Crystal record: Zr5V (C2/m)

This crystal was modelled from Zr5Mo (C2/m) by replacing Mo by V.

How was it computed?
r2SCAN: meta-GGA DFT, gave the structure
HSE06: hybrid DFT, relaxed for itself
PBEsol: plane-wave DFT, relaxed for itself
MACE-MPA-0: machine-learned potential, relaxed for itself

Computing times, on virtual CPUs of a shared AMD EPYC server
Method | k-points | One run
r2SCAN | 12×12×6 | 2.3 min on 1 CPU
PBEsol | 12×12×6 | 1.8 min on 1 CPU
HSE06 | 10×10×5 | 52 s on 8 CPUs
HISS | 10×10×5 | 57 s on 8 CPUs
MACE-MPA-0 | n/a | under 1 s on 1 CPU
One run is the wall time to compute the 6-atom cell from scratch, at fixed geometry with those k-points, plus any analysis of its bands, orbitals and charges, which differs between methods.

A machine-learned potential finds that this structure, once disturbed, distorts and gains at least 7 meV per atom. HSE06 tends to make a metal's bands too wide and its moments too large, so a GGA is often nearer to measurement. The density of states is a broadened average over interpolated bands, and can be 20% or more from the value at the Fermi level itself.

What does the calculation predict?
Property | r2SCAN | HSE06 | PBEsol | MACE-MPA-0
Formation energy (eV/atom) | 0.125 | 0.163 | 0.094 | 0.088
Volume per atom (Å³) | 21.49 | 21.57 | 20.52 | 21.75
Bulk modulus (GPa) | n/a | n/a | 100 | 85
Density of states at E_F (states/eV per atom) | 1.48 | 1.10 | 1.50 | n/a
Shear modulus (GPa) | n/a | n/a | 27 | 26
Debye temperature from elasticity (K) | n/a | n/a | 244 | 242
Highest phonon at Γ (cm⁻¹) | 208 | 223 | 202 | 125

It has no band gap in r2SCAN, and the states at the Fermi level are mainly Zr d and V d. It has none in HSE06 or HISS either.

What is known of its stability?
At 0 K, r2SCAN finds it unstable, with imaginary vibration at the zone centre (down to 81i cm⁻¹). In r2SCAN it is unstable against its elements.

Where are the atoms?
The crystal is monoclinic (C2/m). Its primitive cell in fractional coordinates:
a, b, c = 5.771, 5.771, 7.223 Å; α, β, γ = 108.63°, 108.63°, 34.67°
Zr 0 0 0
Zr 0.3316 0.3316 0.1893
Zr 0.6684 0.6684 0.8107
Zr 0.3553 0.3553 0.6382
Zr 0.6447 0.6447 0.3618
V 0 0 0.5